Relaxed structures: Ir2Ni

Films of Ir2Ni with (001) faces were cut to different thicknesses. Each has the bulk's composition, and bare surfaces. The in-plane lattice was held at the bulk's, and all atoms relaxed.

Ir2Ni (I4/mmm), relaxed in r2SCAN (VASP):
{"group": "I4/mmm", "cell": {"a": 2.697, "c": 10.81}, "sites": [["Ir", "4e", 0, 0, 0.3372], ["Ni", "2a", 0, 0, 0]]}

The (001) surface of Ir2Ni (I4/mmm), 5.4 Å film, relaxed in r2SCAN (VASP):
3
Lattice="2.6967 0 0 0 2.6967 0 0 0 16.5165" pbc="T T F"
Ir 0 0 6.566
Ni 1.348 1.348 8.258
Ir 0 0 9.951

The (001) surface of Ir2Ni (I4/mmm), 5.4 Å film, relaxed in PBEsol (VASP):
3
Lattice="2.6813 0 0 0 2.6813 0 0 0 16.5165" pbc="T T F"
Ir 0 0 6.564
Ni 1.341 1.341 8.258
Ir 0 0 9.953

The (001) surface of Ir2Ni (I4/mmm), 10.8 Å film, relaxed in r2SCAN (VASP):
6
Lattice="2.6967 0 0 0 2.6967 0 0 0 21.9041" pbc="T T F"
Ir 0 0 6.547
Ni 1.348 1.348 8.223
Ir 0 0 10.01
Ir 1.348 1.348 11.894
Ni 0 0 13.681
Ir 1.348 1.348 15.358

The (001) surface of Ir2Ni (I4/mmm), 10.8 Å film, relaxed in PBEsol (VASP):
6
Lattice="2.6813 0 0 0 2.6813 0 0 0 21.9041" pbc="T T F"
Ir 0 0 6.547
Ni 1.341 1.341 8.23
Ir 0 0 10.015
Ir 1.341 1.341 11.889
Ni 0 0 13.674
Ir 1.341 1.341 15.357

The (001) surface of Ir2Ni (I4/mmm), 16.2 Å film, relaxed in r2SCAN (VASP):
9
Lattice="2.6967 0 0 0 2.6967 0 0 0 27.2916" pbc="T T F"
Ir 0 0 6.537
Ni 1.348 1.348 8.217
Ir 0 0 10
Ir 1.348 1.348 11.887
Ni 0 0 13.646
Ir 1.348 1.348 15.404
Ir 0 0 17.292
Ni 1.348 1.348 19.074
Ir 0 0 20.755

The (001) surface of Ir2Ni (I4/mmm), 16.2 Å film, relaxed in PBEsol (VASP):
9
Lattice="2.6813 0 0 0 2.6813 0 0 0 27.2916" pbc="T T F"
Ir 0 0 6.545
Ni 1.341 1.341 8.229
Ir 0 0 10.009
Ir 1.341 1.341 11.884
Ni 0 0 13.646
Ir 1.341 1.341 15.407
Ir 0 0 17.283
Ni 1.341 1.341 19.062
Ir 0 0 20.747

The (001) surface of Ir2Ni (I4/mmm), 21.6 Å film, relaxed in r2SCAN (VASP):
12
Lattice="2.6967 0 0 0 2.6967 0 0 0 32.6792" pbc="T T F"
Ir 0 0 6.529
Ni 1.348 1.348 8.208
Ir 0 0 9.991
Ir 1.348 1.348 11.877
Ni 0 0 13.638
Ir 1.348 1.348 15.397
Ir 0 0 17.283
Ni 1.348 1.348 19.041
Ir 0 0 20.802
Ir 1.348 1.348 22.689
Ni 0 0 24.472
Ir 1.348 1.348 26.15

The (001) surface of Ir2Ni (I4/mmm), 21.6 Å film, relaxed in PBEsol (VASP):
12
Lattice="2.6813 0 0 0 2.6813 0 0 0 32.6792" pbc="T T F"
Ir 0 0 6.544
Ni 1.341 1.341 8.226
Ir 0 0 10.006
Ir 1.341 1.341 11.881
Ni 0 0 13.645
Ir 1.341 1.341 15.403
Ir 0 0 17.276
Ni 1.341 1.341 19.034
Ir 0 0 20.798
Ir 1.341 1.341 22.673
Ni 0 0 24.453
Ir 1.341 1.341 26.136
